Crystal record: PbZrNBi (P3m1)

PbZrNBi was derived from PbTiNAs (P3m1; itself made from InN by substitution) by replacing Ti by V, then replacing V by Zr, then replacing As by Bi.

How was it computed?
Structure relaxed by PBE in the program VASP. Relaxed separately: the machine-learned potential PET-OMAD-S.

Computing times, on virtual CPUs of a shared server
Method | k-points | One run
PBE (VASP) | 13×13×5 | 4.5 min on 1 CPU
rSCAN (VASP) | 13×13×5 | 6.3 min on 2 CPUs
PET-OMAD-S | n/a | under 1 s on 1 CPU
One run is the wall time to compute the 4-atom cell from scratch, at fixed geometry with those k-points, plus any analysis of its bands, orbitals and charges, which differs between methods.

A machine-learned potential finds that this structure, once disturbed, distorts and gains at least 114 meV per atom. The density of states is a broadened average over interpolated bands, and can be 20% or more from the value at the Fermi level itself. The Fermi velocity is from interpolated bands, which at times puts it 10 to 20% too low.

Where are the atoms?
The crystal is trigonal, P3m1 (No. 156), with a = 3.537 Å, c = 9.298 Å. Its sites are N 1a (0, 0, 0.414); Zr 1b (1/3, 2/3, 0.453); Bi 1b (1/3, 2/3, 0.783); Pb 1a (0, 0, 0.110).

What is known of its stability?
At 0 K, PET-OMAD-S finds a vibration that is very soft or unstable.

What does the calculation predict?
Method | Formation energy (eV/atom) | Volume per atom (Å³) | Density of states at E_F (states/eV per atom) | Mean Fermi velocity (10⁵ m/s)
PBE | −0.519 | 25.18 | 0.41 | 8.3
PET-OMAD-S | −0.570 | 24.08 | n/a | n/a

It has no band gap in PBE, and the states at the Fermi level are mainly Zr d, Bi p and Pb p.